Relaxed structures from a DFT study of interstitial Zn in GaP (F-43m)

They can include metastable forms and reference structures, such as a clean host or a free molecule. Learned potentials proposed many of the starting structures, and made any amorphous part.

A periodic cell (Ga27P27Zn, charge +2), relaxed in r2SCAN:
55
Lattice="-8.178 0 8.178 0 8.178 8.178 -8.178 8.178 0" pbc="T T T"
Ga -0.049 0.021 0.029
Ga -2.659 2.634 0.047
Ga -5.441 5.436 0.085
Ga -0.062 2.635 2.642
Ga -2.677 0.021 2.655
Ga -2.738 5.425 2.721
Ga -5.454 8.14 2.724
P -4.091 4.066 4.074
P -6.81 6.782 4.075
P -9.542 9.507 4.095
Ga -5.453 0.085 5.431
Ga -2.734 2.715 5.429
Ga -10.801 5.436 5.442
Ga -5.452 5.426 5.432
Ga -0.102 5.433 5.423
Ga -8.161 8.141 5.429
Ga -2.74 8.139 5.435
Ga -5.45 10.771 5.433
P -6.811 4.066 6.792
P -9.524 6.813 6.821
P -4.092 6.782 6.791
P -12.246 9.534 6.815
P -6.829 9.502 6.811
P -9.551 12.229 6.807
Ga -5.455 2.715 8.148
Ga -8.163 5.426 8.143
Ga -2.737 5.429 8.146
Ga -5.448 8.139 8.143
Ga -10.894 8.171 8.167
Ga -8.178 10.886 8.158
P -9.538 4.094 9.523
P -12.239 6.813 9.539
P -6.838 6.815 9.506
P -14.964 9.507 9.52
P -9.541 9.536 9.52
P -4.117 9.509 9.525
P -12.255 12.23 9.509
P -6.826 12.231 9.532
P -9.541 14.942 9.521
Ga -5.461 5.433 10.78
Ga -8.188 8.173 10.872
Ga -10.904 10.886 10.882
Ga -5.45 10.896 10.895
Ga -8.168 13.608 10.895
P -9.553 6.815 12.223
P -12.249 9.502 12.232
P -6.835 9.534 12.227
P -15.019 12.212 12.22
P -9.532 12.231 12.235
P -12.254 14.985 12.235
Ga -8.168 10.896 13.611
Zn -13.627 13.579 13.612
P -9.536 9.508 14.946
P -12.233 12.213 15.007
P -15.004 14.985 14.987

A periodic cell (Ga27P27Zn), relaxed in r2SCAN:
55
Lattice="-8.178 0 8.178 0 8.178 8.178 -8.178 8.178 0" pbc="T T T"
Ga -0.015 0.019 0.018
Ga -2.741 2.745 0.025
Ga -5.473 5.475 0.03
Ga -2.737 0.033 2.737
Ga -5.467 2.745 2.74
Ga -0.025 2.745 2.744
Ga -8.178 5.468 2.733
Ga -2.738 5.475 2.742
Ga -5.466 8.189 2.736
P -4.108 4.113 4.107
P -6.833 6.838 4.105
P -9.558 9.558 4.104
Ga -5.467 0.029 5.47
Ga -8.187 2.74 5.465
Ga -2.742 2.746 5.465
Ga -10.869 5.514 5.525
Ga -5.473 5.48 5.472
Ga -0.028 5.471 5.474
Ga -8.207 8.193 5.452
Ga -2.735 8.19 5.468
Ga -5.565 10.808 5.569
P -6.831 4.106 6.832
P -4.106 6.84 6.833
P -9.529 6.853 6.848
P -12.277 9.556 6.828
P -9.557 12.284 6.825
P -6.904 9.491 6.902
Ga -5.463 2.738 8.184
Ga -8.185 5.461 8.192
Ga -2.733 5.469 8.175
Ga -10.925 8.191 8.174
Ga -5.455 8.187 8.208
Ga -8.198 10.938 8.193
P -9.483 9.49 9.489
P -12.258 12.268 9.526
P -9.55 4.115 9.552
P -12.271 6.837 9.552
P -6.832 6.834 9.55
P -15.008 9.561 9.56
P -4.107 9.556 9.555
P -6.826 12.284 9.556
P -9.556 15.007 9.556
Ga -10.821 10.815 10.821
Ga -5.496 5.498 10.883
Ga -8.168 8.185 10.929
P -9.547 6.838 12.276
P -12.279 9.551 12.283
P -6.826 9.555 12.282
Zn -12.275 12.193 12.299
P -15.036 12.266 12.307
P -9.535 12.275 12.268
P -12.271 15.049 12.287
P -9.556 9.561 15.012
P -12.301 12.271 15.034
P -15.008 15.011 15.01

A periodic cell (Ga27P27Zn, charge -2), relaxed in r2SCAN:
55
Lattice="-8.178 0 8.178 0 8.178 8.178 -8.178 8.178 0" pbc="T T T"
Ga -2.726 2.723 0.015
Ga -5.462 5.455 0.012
Ga -0.019 2.731 2.728
Ga -8.152 5.457 2.729
Ga -10.902 8.181 2.731
Ga -5.465 8.18 2.717
P -4.091 4.108 4.089
P -6.812 6.848 4.092
P -9.549 9.551 4.091
Ga -8.198 8.175 5.445
Ga -5.452 0.005 5.452
Ga -8.163 2.727 5.45
Ga -10.836 5.441 5.521
Ga -5.463 5.471 5.454
Ga -0.02 5.457 5.453
Ga -2.719 8.177 5.459
Ga -10.901 10.907 5.455
Ga -5.575 10.779 5.571
P -6.811 4.116 6.806
P -9.526 6.845 6.83
P -4.097 6.836 6.821
P -12.265 9.546 6.813
P -9.548 12.291 6.812
P -6.899 9.477 6.898
Ga -8.176 0.006 8.181
Ga -5.456 2.731 8.16
Ga -8.176 5.45 8.181
Ga -2.717 5.458 8.17
Ga -10.905 8.173 8.162
Ga -5.455 8.16 8.203
Ga -8.183 10.936 8.18
P -9.55 4.114 9.545
P -12.266 6.84 9.538
P -6.813 6.818 9.549
P -9.464 9.484 9.468
P -4.097 9.541 9.546
P -14.992 9.574 9.539
P -12.242 12.248 9.51
P -6.809 12.293 9.542
P -9.54 15.009 9.549
Ga -10.787 10.791 10.8
Ga -5.488 5.432 10.866
Ga -10.901 5.469 10.897
Ga -8.158 8.167 10.909
Ga -5.46 10.906 10.898
P -9.514 12.26 12.245
P -9.543 6.84 12.26
P -12.27 9.546 12.268
P -6.807 9.548 12.261
Zn -12.262 12.151 12.293
P -15.025 12.251 12.294
P -12.256 15.004 12.28
P -9.541 9.566 14.997
P -12.293 12.251 15.019
P -14.991 15.009 14.988

A periodic cell (Ga27P27Zn, charge -1, atomic moments summing to 0.3 μB), relaxed in r2SCAN:
55
Lattice="-8.178 0 8.178 0 8.178 8.178 -8.178 8.178 0" pbc="T T T"
Ga -0.014 0.02 0.018
Ga -2.743 2.743 0.026
Ga -5.474 5.473 0.031
Ga -2.735 0.022 2.74
Ga -5.469 2.741 2.736
Ga -0.03 2.748 2.747
Ga -8.168 5.466 2.737
Ga -5.472 8.192 2.733
P -4.109 4.118 4.106
P -6.828 6.85 4.104
P -9.56 9.56 4.104
Ga -5.466 0.023 5.469
Ga -8.183 2.739 5.462
Ga -2.739 2.746 5.465
Ga -10.861 5.487 5.526
Ga -5.477 5.482 5.473
Ga -0.034 5.473 5.473
Ga -8.207 8.192 5.454
Ga -2.735 8.193 5.471
Ga -5.575 10.804 5.575
P -6.829 4.113 6.827
P -4.107 6.845 6.833
P -9.533 6.856 6.845
P -12.278 9.558 6.826
P -9.559 12.293 6.826
P -6.906 9.493 6.906
Ga -5.466 2.738 8.179
Ga -8.187 5.462 8.193
Ga -2.732 5.469 8.178
Ga -10.922 8.188 8.174
Ga -5.462 8.179 8.212
Ga -8.197 10.942 8.195
P -9.481 9.491 9.487
P -12.256 12.264 9.521
P -9.556 4.121 9.555
P -12.276 6.846 9.554
P -6.826 6.829 9.557
P -15.01 9.575 9.558
P -4.106 9.553 9.556
P -6.822 12.293 9.557
P -9.553 15.011 9.559
Ga -10.811 10.811 10.814
Ga -10.915 5.478 10.916
Ga -5.493 5.47 10.887
Ga -8.168 8.18 10.925
P -9.554 6.848 12.276
P -12.281 9.554 12.281
P -6.823 9.558 12.279
Zn -12.269 12.175 12.302
P -15.039 12.269 12.31
P -9.531 12.275 12.261
P -12.27 15.036 12.291
P -9.556 9.572 15.013
P -12.304 12.272 15.033
P -15.007 15.017 15.008

A periodic cell (Ga27P27Zn, charge +1, atomic moments summing to 0.6 μB), relaxed in r2SCAN:
55
Lattice="-8.178 0 8.178 0 8.178 8.178 -8.178 8.178 0" pbc="T T T"
Ga -5.446 5.43 0.066
Ga -0.044 2.641 2.66
Ga -2.734 5.426 2.715
Ga -5.458 8.152 2.714
P -4.09 4.066 4.073
P -6.811 6.788 4.073
P -9.543 9.511 4.082
Ga -5.453 0.045 5.43
Ga -2.73 2.708 5.428
Ga -10.818 5.431 5.436
Ga -5.451 5.429 5.433
Ga -0.084 5.431 5.426
Ga -8.17 8.152 5.426
Ga -2.733 8.152 5.438
Ga -5.452 10.795 5.432
P -6.812 4.066 6.792
P -9.524 6.811 6.81
P -4.09 6.789 6.794
P -12.255 9.529 6.806
P -6.828 9.505 6.809
P -9.555 12.233 6.808
Ga -8.17 5.427 8.148
Ga -5.455 2.708 8.151
Ga -2.729 5.436 8.155
Ga -10.9 8.165 8.162
Ga -5.445 8.152 8.151
Ga -0.045 8.183 8.208
Ga -2.676 10.821 8.207
Ga -8.179 10.887 8.161
P -9.538 4.086 9.523
P -12.251 6.81 9.538
P -6.831 6.811 9.505
P -14.977 9.511 9.517
P -9.541 9.526 9.521
P -4.101 9.51 9.528
P -12.255 12.234 9.505
P -6.825 12.233 9.538
P -9.538 14.962 9.522
Ga -5.459 5.431 10.8
Ga -2.674 8.183 10.84
Ga -8.183 8.166 10.878
Ga -10.902 10.887 10.881
Ga -5.447 10.886 10.89
Ga -8.173 13.614 10.889
P -9.556 6.811 12.232
P -12.252 9.506 12.234
P -6.827 9.529 12.235
P -15.025 12.214 12.215
P -9.524 12.233 12.234
P -12.249 14.982 12.229
Ga -8.172 10.887 13.613
Zn -13.629 13.591 13.61
P -9.534 9.511 14.96
P -12.23 12.211 15.009
P -15.009 14.982 14.992

A periodic cell (Ga27P27Zn, charge -1, atomic moments summing to 0.4 μB), relaxed in r2SCAN:
55
Lattice="-8.178 0 8.178 0 8.178 8.178 -8.178 8.178 0" pbc="T T T"
Ga -8.118 5.434 2.697
Ga -5.31 2.755 2.755
P -6.739 6.761 4.048
P -3.963 4.065 4.083
P -9.481 9.476 4.074
Ga -8.117 2.69 5.437
Ga -5.356 5.398 5.402
Ga -8.12 8.082 5.423
Ga -10.809 10.858 5.441
P -3.935 6.708 6.713
P -6.775 9.517 6.713
P -6.756 4.067 6.766
P -9.526 6.767 6.792
P -12.213 9.519 6.788
P -9.452 12.205 6.824
Zn -5.972 7.363 7.416
Ga -8.173 5.364 8.119
Ga -13.592 10.882 8.142
Ga -10.833 13.581 8.145
Ga -13.577 5.432 8.151
Ga -10.874 8.145 8.158
Ga -8.109 10.857 8.209
Ga -6.299 9.154 9.181
P -9.517 4.028 9.515
P -6.863 6.699 9.521
P -12.211 6.774 9.523
P -14.947 9.51 9.512
P -9.537 9.503 9.54
P -3.986 9.541 9.515
P -12.223 12.245 9.507
P -6.733 12.27 9.541
P -9.495 14.956 9.519
Ga -10.83 5.419 10.88
Ga -13.583 8.142 10.871
Ga -8.158 8.152 10.918
Ga -16.321 10.861 10.883
Ga -10.88 10.88 10.88
Ga -13.602 13.596 10.861
Ga -10.866 16.333 10.868
P -12.213 9.502 12.235
P -14.953 12.229 12.239
P -9.493 12.237 12.239
P -12.24 14.965 12.219
P -9.488 6.776 12.264
P -6.75 9.53 12.253
Ga -10.837 8.143 13.594
Ga -13.57 10.866 13.575
Ga -16.31 13.586 13.62
Ga -10.878 13.603 13.587
Ga -13.588 16.335 13.607
P -9.49 9.517 14.959
P -12.225 12.231 14.952
P -14.946 14.962 14.968
Ga -10.857 10.874 16.315
Ga -16.32 16.327 16.328

A periodic cell (Ga27P27Zn), relaxed in r2SCAN:
55
Lattice="-8.178 0 8.178 0 8.178 8.178 -8.178 8.178 0" pbc="T T T"
Ga -5.337 2.743 2.752
P -4.003 4.062 4.068
P -6.769 6.762 4.054
P -9.493 9.482 4.052
Ga -5.405 5.397 5.396
Ga -8.131 8.126 5.419
Ga -10.848 10.835 5.409
P -3.943 6.671 6.68
P -6.736 9.473 6.739
P -9.501 12.228 6.748
P -6.767 4.048 6.768
P -9.501 6.766 6.78
P -12.221 9.501 6.774
Zn -5.246 7.949 7.961
Ga -8.143 5.392 8.134
Ga -10.875 8.127 8.14
Ga -13.587 10.869 8.135
Ga -8.182 10.904 8.08
Ga -10.838 13.567 8.138
Ga -6.622 9.341 9.379
P -9.496 4.029 9.495
P -6.771 6.722 9.497
P -12.228 6.765 9.504
P -14.948 9.496 9.498
P -9.535 9.486 9.515
P -4.011 9.48 9.474
P -12.218 12.224 9.496
P -6.766 12.261 9.508
P -9.502 14.943 9.5
Ga -10.859 5.397 10.836
Ga -13.595 8.13 10.865
Ga -8.205 8.052 10.934
Ga -16.316 10.854 10.867
Ga -10.883 10.86 10.87
Ga -13.586 13.574 10.87
Ga -8.145 13.601 10.873
Ga -10.866 16.31 10.866
P -12.221 9.481 12.222
P -14.943 12.207 12.228
P -9.502 12.217 12.229
P -12.231 14.948 12.229
P -9.524 6.71 12.254
P -6.782 9.494 12.262
Ga -10.845 8.125 13.571
Ga -13.572 10.852 13.576
Ga -8.145 10.863 13.611
Ga -16.286 13.571 13.589
Ga -10.863 13.589 13.588
Ga -13.589 16.309 13.602
P -12.221 12.22 14.948
P -9.499 9.486 14.951
P -14.954 14.943 14.955
Ga -10.851 10.859 16.304
Ga -13.581 13.595 16.309
Ga -16.319 16.31 16.318

A periodic cell (Ga27P27Zn, charge -2), relaxed in r2SCAN:
55
Lattice="-8.178 0 8.178 0 8.178 8.178 -8.178 8.178 0" pbc="T T T"
Ga -5.322 2.737 2.739
Ga -8.116 5.447 2.68
Ga -10.813 8.172 2.739
Ga -8.146 10.825 2.749
P -6.706 6.747 3.986
P -3.936 4.031 4.075
P -9.387 9.399 4.179
Ga -8.117 2.696 5.438
Ga -5.33 5.397 5.368
Ga -13.589 8.167 5.423
Ga -10.769 10.836 5.444
Ga -7.974 7.924 5.584
P -3.995 6.767 6.728
P -6.765 4.094 6.752
P -9.594 6.742 6.823
P -12.216 9.528 6.786
P -6.751 9.606 6.772
P -9.464 12.233 6.828
Zn -6.194 7.225 7.258
Ga -5.428 2.722 8.12
Ga -8.195 5.361 8.126
Ga -2.688 5.444 8.116
Ga -13.574 5.429 8.155
Ga -10.889 8.15 8.162
Ga -8.102 10.894 8.217
Ga -6.214 9.099 9.103
P -9.509 4.002 9.549
P -6.883 6.72 9.512
P -12.206 6.776 9.522
P -14.948 9.525 9.502
P -9.534 9.523 9.53
P -12.232 12.261 9.493
P -6.735 12.275 9.55
P -9.502 14.964 9.513
P -3.948 9.543 9.552
Ga -5.438 5.442 10.84
Ga -13.583 8.143 10.84
Ga -10.827 5.41 10.884
Ga -8.15 8.175 10.9
Ga -10.882 10.894 10.873
P -12.229 9.518 12.224
P -14.95 12.244 12.232
P -9.496 12.251 12.237
P -12.241 14.969 12.215
P -9.494 6.793 12.259
P -6.76 9.539 12.251
Ga -10.858 8.147 13.591
Ga -13.576 10.889 13.583
Ga -16.314 13.598 13.614
Ga -10.902 13.598 13.596
P -9.495 9.523 14.952
P -12.22 12.22 14.963
P -14.939 14.967 14.968
Ga -10.847 10.868 16.333
Ga -16.322 16.335 16.325

A periodic cell (Ga64P64Zn, charge +2), relaxed in r2SCAN:
129
Lattice="-10.904 0 10.904 0 10.904 10.904 -10.904 10.904 0" pbc="T T T"
Ga -2.724 2.724 0.008
Ga -0.064 0.066 0.065
Ga -5.38 5.383 0.071
Ga -8.175 8.179 0.112
Ga -2.725 0.004 2.727
Ga -5.444 2.724 2.728
Ga -0.006 2.724 2.726
Ga -2.725 5.443 2.727
Ga -8.174 5.45 2.743
Ga -10.905 8.181 2.742
Ga -5.45 8.175 2.745
Ga -8.179 10.906 2.743
P -4.09 4.089 4.092
P -6.815 6.816 4.095
P -9.538 9.539 4.094
P -12.264 12.263 4.091
Ga -5.387 0.066 5.387
Ga -2.726 2.724 5.447
Ga -0.068 5.384 5.383
Ga -8.175 2.743 5.451
Ga -10.9 5.457 5.456
Ga -5.453 5.452 5.454
Ga -13.614 8.181 5.451
Ga -8.178 8.178 5.459
Ga -2.743 8.176 5.451
Ga -10.902 10.902 5.454
Ga -5.456 10.901 5.457
Ga -8.181 13.614 5.452
P -6.816 4.092 6.817
P -9.54 6.815 6.816
P -4.093 6.815 6.817
P -12.262 9.539 6.817
P -6.815 9.539 6.816
P -14.985 12.272 6.83
P -9.539 12.261 6.817
P -12.273 14.984 6.827
Ga -8.178 0.111 8.178
Ga -10.905 2.743 8.18
Ga -5.449 2.742 8.177
Ga -13.613 5.45 8.182
Ga -8.177 5.458 8.178
Ga -2.741 5.451 8.175
Ga -16.244 8.179 8.18
Ga -10.897 8.178 8.178
Ga -5.457 8.178 8.179
Ga -0.11 8.18 8.176
Ga -13.613 10.906 8.176
Ga -8.177 10.898 8.178
Ga -2.742 10.906 8.18
Ga -10.904 13.614 8.175
Ga -5.45 13.613 8.182
Ga -8.177 16.244 8.179
P -9.539 4.092 9.54
P -12.261 6.816 9.54
P -6.815 6.815 9.541
P -9.54 9.539 9.541
P -4.092 9.539 9.54
P -12.266 12.268 9.546
P -6.815 12.261 9.54
P -14.992 14.993 9.546
P -14.972 9.558 9.561
P -17.7 12.285 9.56
P -9.556 14.973 9.559
P -12.285 17.702 9.557
Ga -8.179 2.742 10.906
Ga -10.902 5.452 10.903
Ga -5.455 5.457 10.901
Ga -13.611 8.175 10.906
Ga -8.177 8.178 10.898
Ga -2.74 8.181 10.906
Ga -16.346 10.913 10.913
Ga -10.899 10.901 10.9
Ga -5.452 10.902 10.903
Ga -13.629 13.632 10.904
Ga -8.174 13.613 10.906
Ga -10.91 16.35 10.911
P -12.264 4.089 12.266
P -14.983 6.828 12.277
P -9.539 6.816 12.262
P -12.266 9.546 12.267
P -6.816 9.539 12.263
P -17.698 9.559 12.288
P -20.43 12.272 12.274
P -14.988 12.272 12.271
P -9.546 12.268 12.267
P -4.089 12.263 12.266
P -17.713 14.993 12.268
P -12.269 14.992 12.27
P -6.826 14.983 12.276
P -14.992 17.715 12.268
P -9.556 17.701 12.287
P -12.272 20.432 12.274
Ga -8.181 5.45 13.614
Ga -10.905 8.176 13.613
Ga -5.45 8.181 13.615
Ga -13.63 10.905 13.63
Ga -8.175 10.906 13.613
Ga -16.355 13.632 13.631
Ga -10.904 13.632 13.63
Ga -13.629 16.357 13.63
P -12.274 6.829 14.985
P -14.992 9.546 14.994
P -9.56 9.559 14.973
P -17.713 12.268 14.994
P -12.27 12.272 14.989
P -6.829 12.273 14.987
P -20.432 14.984 14.986
P -14.99 14.992 14.991
P -9.545 14.993 14.993
P -17.703 17.701 14.974
P -12.267 17.715 14.993
P -14.986 20.432 14.987
Ga -8.179 8.18 16.245
Ga -10.913 10.914 16.347
Ga -16.349 16.35 16.349
Ga -13.63 13.632 16.356
P -12.286 9.559 17.7
P -14.992 12.268 17.714
P -9.559 12.286 17.7
P -17.701 14.973 17.703
P -12.267 14.993 17.715
P -20.469 17.695 17.694
P -14.973 17.701 17.704
P -17.699 20.465 17.7
Zn -19.079 19.068 19.084
P -12.273 12.273 20.431
P -14.984 14.983 20.434
P -17.691 17.693 20.473
P -20.463 20.465 20.465

A periodic cell (Ga64P64Zn), relaxed in r2SCAN:
129
Lattice="-10.904 0 10.904 0 10.904 10.904 -10.904 10.904 0" pbc="T T T"
Ga -8.18 8.181 0.002
Ga -5.46 2.737 2.736
Ga -8.182 5.456 2.735
Ga -2.726 5.451 2.723
Ga -10.904 8.175 2.727
Ga -5.455 8.179 2.73
Ga -13.614 10.892 2.738
Ga -8.178 10.902 2.728
Ga -10.9 13.626 2.724
P -4.084 4.074 4.076
P -6.814 6.811 4.091
P -9.54 9.534 4.088
P -12.264 12.264 4.09
Ga -5.445 5.424 5.423
Ga -10.913 10.892 5.439
Ga -8.18 2.731 5.458
Ga -10.905 5.457 5.455
Ga -13.631 8.177 5.453
Ga -8.179 8.174 5.451
Ga -16.357 10.905 5.457
Ga -13.63 13.626 5.452
Ga -10.9 16.355 5.453
P -3.975 6.704 6.704
P -6.812 4.091 6.812
P -9.544 6.818 6.82
P -12.272 9.543 6.815
P -6.806 9.539 6.781
P -14.995 12.269 6.817
P -9.585 12.313 6.771
P -12.252 14.977 6.811
Zn -5.269 7.994 7.984
Ga -8.252 10.977 8.119
Ga -8.179 0.003 8.181
Ga -10.905 2.727 8.176
Ga -5.453 2.73 8.179
Ga -8.183 5.445 8.175
Ga -13.629 5.452 8.176
Ga -16.357 8.179 8.179
Ga -10.919 8.176 8.18
Ga -0.005 8.18 8.18
Ga -13.636 10.905 8.179
Ga -10.912 13.639 8.187
Ga -13.599 16.327 8.173
Ga -6.658 9.382 9.4
P -9.542 4.082 9.538
P -12.274 6.813 9.544
P -6.819 6.779 9.544
P -14.996 9.541 9.544
P -4.054 9.542 9.534
P -17.718 12.269 9.541
P -12.276 12.272 9.542
P -14.99 14.994 9.539
P -9.547 15.003 9.544
P -12.269 17.716 9.541
P -9.584 9.544 9.555
P -6.818 12.31 9.55
Ga -13.613 2.74 10.892
Ga -10.919 5.434 10.894
Ga -16.356 5.456 10.905
Ga -13.636 8.178 10.907
Ga -16.358 10.907 10.906
Ga -10.93 10.914 10.918
Ga -0.001 10.902 10.904
Ga -19.083 13.628 10.906
Ga -13.636 13.635 10.907
Ga -8.189 13.654 10.917
Ga -16.354 16.35 10.909
Ga -10.912 16.361 10.909
Ga -13.629 19.08 10.906
Ga -8.263 8.108 10.988
Ga -5.385 10.985 10.986
P -12.266 4.086 12.268
P -14.996 6.815 12.271
P -9.595 6.761 12.32
P -17.719 9.54 12.269
P -12.278 9.541 12.275
P -6.827 9.548 12.31
P -20.444 12.262 12.267
P -14.994 12.267 12.269
P -9.546 12.271 12.273
P -4.039 12.319 12.316
P -17.716 14.987 12.269
P -12.272 14.995 12.271
P -6.817 15.003 12.274
P -14.998 17.723 12.27
P -9.54 17.718 12.268
P -12.264 20.439 12.269
Ga -10.915 8.184 13.642
Ga -13.635 10.906 13.637
Ga -16.354 13.631 13.631
Ga -10.91 13.634 13.636
Ga -19.072 16.338 13.645
Ga -13.634 16.361 13.63
Ga -16.357 19.08 13.644
Ga -8.192 10.915 13.657
P -12.253 6.806 14.98
P -14.99 9.538 14.993
P -9.548 9.542 15.005
P -17.715 12.267 14.989
P -12.271 12.269 14.998
P -6.815 12.272 15.002
P -20.444 14.989 14.994
P -14.992 14.995 14.993
P -9.545 14.994 14.998
P -17.721 17.716 15
P -12.269 17.72 14.995
P -14.992 20.447 14.998
Ga -13.599 8.171 16.324
Ga -16.351 10.908 16.348
Ga -19.07 13.64 16.343
Ga -10.911 10.906 16.362
Ga -13.632 13.633 16.359
Ga -16.354 16.356 16.355
Ga -19.084 19.081 16.362
P -12.268 9.538 17.717
P -14.994 12.27 17.721
P -9.541 12.267 17.72
P -17.719 14.998 17.719
P -12.266 14.995 17.718
P -20.449 17.72 17.723
P -14.995 17.719 17.721
P -17.721 20.445 17.723
Ga -13.621 10.91 19.077
Ga -16.352 13.646 19.08
Ga -19.083 16.36 19.083
P -12.261 12.267 20.441
P -14.991 14.999 20.445
P -17.721 17.721 20.447
P -20.446 20.444 20.444

A periodic cell (Ga64P64Zn, charge +1, atomic moments summing to 0.6 μB), relaxed in r2SCAN:
129
Lattice="-10.904 0 10.904 0 10.904 10.904 -10.904 10.904 0" pbc="T T T"
Ga -2.723 2.724 0.002
Ga -5.404 5.395 0.047
Ga -0.05 0.038 0.053
Ga -8.177 8.178 0.096
Ga -2.726 0.001 2.726
Ga -5.45 2.724 2.729
Ga -0.001 2.725 2.724
Ga -8.176 5.449 2.736
Ga -2.726 5.451 2.726
Ga -10.91 8.182 2.736
Ga -5.449 8.176 2.735
Ga -8.181 10.91 2.735
P -4.088 4.089 4.088
P -6.814 6.815 4.09
P -9.541 9.542 4.09
P -12.268 12.268 4.088
Ga -5.398 0.038 5.403
Ga -8.174 2.733 5.448
Ga -0.047 5.392 5.406
Ga -13.619 8.182 5.446
Ga -2.734 8.176 5.449
Ga -8.18 13.62 5.448
Ga -2.728 2.725 5.45
Ga -5.452 5.452 5.452
Ga -8.179 8.179 5.454
Ga -10.905 10.906 5.451
P -6.815 4.089 6.815
P -9.542 6.813 6.813
P -4.09 6.815 6.814
P -12.266 9.542 6.815
P -6.813 9.543 6.813
P -14.986 12.273 6.818
P -9.541 12.267 6.815
P -12.277 14.983 6.821
Ga -8.178 0.089 8.178
Ga -10.908 2.733 8.182
Ga -5.447 2.734 8.174
Ga -13.62 5.449 8.18
Ga -2.736 5.448 8.176
Ga -8.178 5.454 8.178
Ga -16.26 8.178 8.179
Ga -10.902 8.179 8.177
Ga -5.454 8.179 8.178
Ga -0.095 8.178 8.177
Ga -13.621 10.91 8.174
Ga -8.178 10.903 8.178
Ga -2.734 10.91 8.182
Ga -10.909 13.62 8.176
Ga -5.447 13.62 8.18
Ga -8.178 16.257 8.178
P -9.541 4.089 9.541
P -12.266 6.815 9.541
P -6.814 6.813 9.543
P -9.543 9.543 9.543
P -4.09 9.542 9.541
P -12.268 12.268 9.543
P -6.815 12.266 9.541
P -14.991 14.99 9.543
P -14.974 9.556 9.555
P -17.706 12.285 9.554
P -9.555 14.973 9.555
P -12.287 17.707 9.555
Ga -8.182 2.734 10.908
Ga -10.905 5.452 10.905
Ga -13.622 8.176 10.907
Ga -8.178 8.179 10.902
Ga -2.736 8.182 10.91
Ga -16.354 10.908 10.906
Ga -10.905 10.905 10.905
Ga -5.451 10.905 10.905
Ga -13.629 13.63 10.905
Ga -8.176 13.621 10.908
Ga -16.355 16.355 10.905
Ga -10.906 16.356 10.906
P -12.268 4.089 12.268
P -14.988 6.822 12.272
P -9.541 6.815 12.266
P -12.269 9.542 12.269
P -6.815 9.542 12.266
P -17.705 9.556 12.286
P -20.441 12.272 12.273
P -14.993 12.266 12.266
P -9.542 12.268 12.269
P -4.088 12.268 12.268
P -17.718 14.99 12.269
P -12.265 14.994 12.265
P -6.822 14.984 12.276
P -14.991 17.717 12.269
P -9.555 17.707 12.288
P -12.277 20.441 12.278
Ga -8.181 5.449 13.62
Ga -10.907 8.176 13.622
Ga -5.446 8.182 13.62
Ga -13.63 10.906 13.63
Ga -8.174 10.91 13.622
Ga -16.354 13.63 13.63
Ga -10.906 13.63 13.63
Ga -13.63 16.354 13.63
P -12.271 6.821 14.989
P -14.991 9.542 14.991
P -9.555 9.556 14.975
P -17.717 12.268 14.992
P -12.266 12.266 14.994
P -6.817 12.27 14.989
P -20.438 14.983 14.984
P -14.994 14.994 14.995
P -9.542 14.99 14.992
P -17.705 17.707 14.973
P -12.268 17.716 14.991
P -14.982 20.442 14.983
Ga -8.179 8.178 16.261
Ga -16.355 10.905 16.355
Ga -10.906 10.908 16.354
Ga -13.63 13.63 16.354
Ga -16.354 16.356 16.353
Ga -10.905 16.355 16.355
P -12.286 9.556 17.705
P -14.991 12.268 17.717
P -9.555 12.285 17.706
P -17.705 14.973 17.705
P -12.268 14.99 17.718
P -20.473 17.689 17.692
P -14.972 17.706 17.705
P -17.696 20.465 17.697
Zn -19.082 19.074 19.081
P -12.271 12.271 20.442
P -14.983 14.983 20.438
P -17.69 17.689 20.473
P -20.467 20.465 20.468

A periodic cell (Ga27P27Zn, charge +2), relaxed in HSE06:
55
Lattice="-8.178 0 8.178 0 8.178 8.178 -8.178 8.178 0" pbc="T T T"
Ga -0.049 0.021 0.029
Ga -2.659 2.634 0.047
Ga -5.441 5.436 0.085
Ga -0.062 2.635 2.642
Ga -2.677 0.021 2.655
Ga -2.738 5.425 2.721
Ga -5.454 8.14 2.724
P -4.091 4.066 4.074
P -6.81 6.782 4.075
P -9.542 9.507 4.095
Ga -5.453 0.085 5.431
Ga -2.734 2.715 5.429
Ga -10.801 5.436 5.442
Ga -5.452 5.426 5.432
Ga -0.102 5.433 5.423
Ga -8.161 8.141 5.429
Ga -2.74 8.139 5.435
Ga -5.45 10.771 5.433
P -6.811 4.066 6.792
P -9.524 6.813 6.821
P -4.092 6.782 6.791
P -12.246 9.534 6.815
P -6.829 9.502 6.811
P -9.551 12.229 6.807
Ga -5.455 2.715 8.148
Ga -8.163 5.426 8.143
Ga -2.737 5.429 8.146
Ga -5.448 8.139 8.143
Ga -10.894 8.171 8.167
Ga -8.178 10.886 8.158
P -9.538 4.094 9.523
P -12.239 6.813 9.539
P -6.838 6.815 9.506
P -14.964 9.507 9.52
P -9.541 9.536 9.52
P -4.117 9.509 9.525
P -12.255 12.23 9.509
P -6.826 12.231 9.532
P -9.541 14.942 9.521
Ga -5.461 5.433 10.78
Ga -8.188 8.173 10.872
Ga -10.904 10.886 10.882
Ga -5.45 10.896 10.895
Ga -8.168 13.608 10.895
P -9.553 6.815 12.223
P -12.249 9.502 12.232
P -6.835 9.534 12.227
P -15.019 12.212 12.22
P -9.532 12.231 12.235
P -12.254 14.985 12.235
Ga -8.168 10.896 13.611
Zn -13.627 13.579 13.612
P -9.536 9.508 14.946
P -12.233 12.213 15.007
P -15.004 14.985 14.987
